Relaxed structures: Ti2NbCu3

In Ti2NbCu3 at 15 GPa, every Nb atom was replaced by V, Mo or W. Each began in the structure of Ti2NbCu3, and the atoms and the lattice relaxed at 15 GPa within its symmetry.

Ti2NbCu3 (P3m1), at 15 GPa, relaxed in r2SCAN (VASP):
{"group": "P3m1", "cell": {"a": 2.659, "c": 13.13}, "sites": [["Cu", "1b", "1/3", "2/3", 0.4261], ["Cu", "1b", "1/3", "2/3", 0.7527], ["Cu", "1c", "2/3", "1/3", 0.899], ["Nb", "1b", "1/3", "2/3", 0.0699], ["Ti", "1c", "2/3", "1/3", 0.2615], ["Ti", "1c", "2/3", "1/3", 0.5908]]}

Ti2VCu3 (P3m1), at 15 GPa, relaxed in r2SCAN (VASP):
{"group": "P3m1", "cell": {"a": 2.558, "c": 13.128}, "sites": [["Cu", "1b", "1/3", "2/3", 0.4202], ["Cu", "1b", "1/3", "2/3", 0.7579], ["Cu", "1c", "2/3", "1/3", 0.9104], ["Ti", "1c", "2/3", "1/3", 0.2503], ["Ti", "1c", "2/3", "1/3", 0.5901], ["V", "1b", "1/3", "2/3", 0.0711]]}
